Computed properties of TaW2Mo2Si10 (I4/mmm)

The starting structure is that of TaW4Si10 (I4/mmm), with 1/2 of the W replaced by Mo in one ordered arrangement.

Method
Our DFT code relaxed the cell in r2SCAN, with our DFT code's soft PAW datasets, plane waves to 500 eV, Gaussian smearing of 0.1 eV. A copy was also relaxed with PBEsol (our DFT code), the machine-learned potential SevenNet-0 and revTPSS (VASP).

Computing times, on virtual CPUs of a shared AMD EPYC server
Method | k-points | One run
r2SCAN (our DFT code) | 9×9×9 | 1.9 min on 1 CPU
r2SCAN (VASP) | 9×9×9 | not given
PBEsol (our DFT code) | 9×9×9 | 68 s on 1 CPU
revTPSS (VASP) | 9×9×9 | not given
HSE06 (our DFT code) | 9×9×9 | 40 s on 16 CPUs
HSE03 (our DFT code) | 9×9×9 | 58 s on 16 CPUs
SevenNet-0 | n/a | under 1 s on 1 CPU
One run is the wall time to compute the 15-atom cell from scratch, at fixed geometry with those k-points, plus any analysis of its bands, orbitals and charges, which differs between methods.

The density of states is a broadened average over interpolated bands, and can be 20% or more from the value at the Fermi level itself.

Structure
data_TaW2Mo2Si10
_symmetry_space_group_name_H-M 'I4/mmm'
_symmetry_Int_Tables_number 139
_cell_length_a 3.216
_cell_length_b 3.216
_cell_length_c 39.432
_cell_angle_alpha 90
_cell_angle_beta 90
_cell_angle_gamma 90
loop_
_atom_site_label
_atom_site_fract_x
_atom_site_fract_y
_atom_site_fract_z
Si1 0 0 0.4653
Si2 0 0 0.1341
Si3 0 0 0.2669
Si4 0 0 0.3321
Si5 0 0 0.0683
Mo1 0 0 0.2005
Ta1 0 0 0
W1 0 0 0.3984

Stability
At 0 K, PBEsol finds no imaginary vibration at the zone centre.

Properties
Formation energy (eV/atom): r2SCAN gives −0.387, PBEsol gives −0.523, SevenNet-0 gives −0.476, revTPSS gives −0.576
Bulk modulus (GPa): PBEsol gives 219, SevenNet-0 gives 203
Density of states within 0.4 eV of E_F (states/eV per atom): r2SCAN gives 0.16, PBEsol gives 0.17, revTPSS gives 0.17
Shear modulus (GPa): PBEsol gives 183, SevenNet-0 gives 65